Relaxed structures: GaAlNP

The amount of Mg in GaAlNP was varied, by putting it in place of one Ga atom in cells of 52, 28 and 16 atoms. In each cell the atoms and the lattice relaxed.

GaAlNP (R3m), relaxed in rSCAN (VASP):
{"group": "R3m", "cell": {"a": 3.463, "c": 17.437}, "sites": [["Al", "3a", 0, 0, 0.5124], ["Ga", "3a", 0, 0, 0.987], ["N", "3a", 0, 0, 0.8733], ["P", "3a", 0, 0, 0.3773]]}

Mg substituting for Ga in GaAlNP (R3m), 7.69% Mg, relaxed in r2SCAN (our DFT code):
{"group": "R3", "cell": {"a": 12.427, "c": 17.623}, "sites": [["Al", "3a", 0, 0, 0.5125], ["Al", "9b", 0.0242, 0.4351, 0.1794], ["Al", "9b", 0.0513, 0.8737, 0.8424], ["Al", "9b", 0.1014, 0.7433, 0.1799], ["Al", "9b", 0.181, 0.052, 0.1813], ["Ga", "9b", 0.0306, 0.4386, 0.6546], ["Ga", "9b", 0.0518, 0.8714, 0.3208], ["Ga", "9b", 0.1067, 0.7427, 0.6525], ["Ga", "9b", 0.18, 0.0512, 0.6519], ["Mg", "3a", 0, 0, 0.9763], ["N", "3a", 0, 0, 0.8629], ["N", "9b", 0.0282, 0.437, 0.5418], ["N", "9b", 0.0515, 0.8711, 0.2089], ["N", "9b", 0.104, 0.7429, 0.5398], ["N", "9b", 0.1799, 0.0514, 0.5397], ["P", "3a", 0, 0, 0.3782], ["P", "9b", 0.0252, 0.4344, 0.0445], ["P", "9b", 0.0516, 0.8701, 0.708], ["P", "9b", 0.102, 0.7435, 0.0452], ["P", "9b", 0.1774, 0.0514, 0.0494]]}

Mg substituting for Ga in GaAlNP (R3m), 7.69% Mg, relaxed in PBEsol (our DFT code):
{"group": "R3", "cell": {"a": 12.394, "c": 17.636}, "sites": [["Al", "3a", 0, 0, 0.5128], ["Al", "9b", 0.0242, 0.435, 0.1797], ["Al", "9b", 0.0515, 0.8733, 0.842], ["Al", "9b", 0.1014, 0.7433, 0.1803], ["Al", "9b", 0.1809, 0.052, 0.1822], ["Ga", "9b", 0.0314, 0.4394, 0.6544], ["Ga", "9b", 0.0521, 0.8715, 0.3208], ["Ga", "9b", 0.1078, 0.7426, 0.6521], ["Ga", "9b", 0.1801, 0.0515, 0.6514], ["Mg", "3a", 0, 0, 0.9746], ["N", "3a", 0, 0, 0.8614], ["N", "9b", 0.0282, 0.4372, 0.5418], ["N", "9b", 0.0515, 0.8712, 0.209], ["N", "9b", 0.1042, 0.7428, 0.5394], ["N", "9b", 0.1801, 0.0515, 0.5394], ["P", "3a", 0, 0, 0.3786], ["P", "9b", 0.0249, 0.4335, 0.0448], ["P", "9b", 0.0521, 0.8699, 0.7078], ["P", "9b", 0.1015, 0.7431, 0.0457], ["P", "9b", 0.1754, 0.0507, 0.0501]]}

Mg substituting for Ga in GaAlNP (R3m), 14.3% Mg, spin-polarized, relaxed in r2SCAN (our DFT code):
{"group": "R3", "cell": {"a": 9.076, "c": 17.771}, "sites": [["Al", "3a", 0, 0, 0.5141], ["Al", "9b", 0.0484, 0.809, 0.1809], ["Al", "9b", 0.1441, 0.4306, 0.5098], ["Ga", "9b", 0.0521, 0.8082, 0.6534], ["Ga", "9b", 0.145, 0.4244, 0.9864], ["Mg", "3a", 0, 0, 0.9757], ["N", "3a", 0, 0, 0.8636], ["N", "9b", 0.0494, 0.8102, 0.5417], ["N", "9b", 0.1435, 0.4267, 0.8748], ["P", "3a", 0, 0, 0.3781], ["P", "9b", 0.0467, 0.8121, 0.0495], ["P", "9b", 0.1435, 0.4257, 0.3763]]}

Mg substituting for Ga in GaAlNP (R3m), 14.3% Mg, spin-polarized, relaxed in PBEsol (our DFT code):
{"group": "R3", "cell": {"a": 9.041, "c": 17.813}, "sites": [["Al", "3a", 0, 0, 0.4855], ["Al", "9b", 0.0469, 0.2368, 0.1571], ["Al", "9b", 0.1425, 0.7153, 0.485], ["Ga", "9b", 0.0557, 0.2433, 0.6806], ["Ga", "9b", 0.1417, 0.7202, 0.0136], ["Mg", "3a", 0, 0, 0.0259], ["N", "3a", 0, 0, 0.1376], ["N", "9b", 0.0504, 0.2402, 0.7919], ["N", "9b", 0.1436, 0.7163, 0.1251], ["P", "3a", 0, 0, 0.6216], ["P", "9b", 0.0526, 0.2419, 0.2904], ["P", "9b", 0.1473, 0.7125, 0.6162]]}

Mg substituting for Ga in GaAlNP (R3m), 25% Mg, relaxed in r2SCAN (our DFT code):
{"group": "R3m", "cell": {"a": 6.818, "c": 17.99}, "sites": [["Al", "3a", 0, 0, 0.486], ["Al", "9b", 0.1686, 0.3371, 0.8217], ["Ga", "9b", 0.0024, 0.5012, 0.0131], ["Mg", "3a", 0, 0, 0.0251], ["N", "3a", 0, 0, 0.1342], ["N", "9b", 0.0014, 0.5007, 0.1244], ["P", "3a", 0, 0, 0.6206], ["P", "9b", 0.0043, 0.5021, 0.6188]]}

Mg substituting for Ga in GaAlNP (R3m), 25% Mg, relaxed in PBEsol (our DFT code):
{"group": "R3m", "cell": {"a": 6.786, "c": 18.05}, "sites": [["Al", "3a", 0, 0, 0.5144], ["Al", "9b", 0.0026, 0.5013, 0.5118], ["Ga", "9b", 0.1679, 0.3357, 0.32], ["Mg", "3a", 0, 0, 0.9733], ["N", "3a", 0, 0, 0.8646], ["N", "9b", 0.1671, 0.3342, 0.209], ["P", "3a", 0, 0, 0.3804], ["P", "9b", 0.17, 0.3401, 0.715]]}

Mg substituting for Ga in GaAlNP (R3m), 25% Mg, relaxed in rSCAN (VASP):
{"group": "R3m", "cell": {"a": 6.807, "c": 17.973}, "sites": [["Al", "3a", 0, 0, 0.5136], ["Al", "9b", 0.0035, 0.5018, 0.5117], ["Ga", "9b", 0.1685, 0.337, 0.3204], ["Mg", "3a", 0, 0, 0.9746], ["N", "3a", 0, 0, 0.8656], ["N", "9b", 0.1675, 0.335, 0.2088], ["P", "3a", 0, 0, 0.3791], ["P", "9b", 0.1693, 0.3387, 0.7147]]}
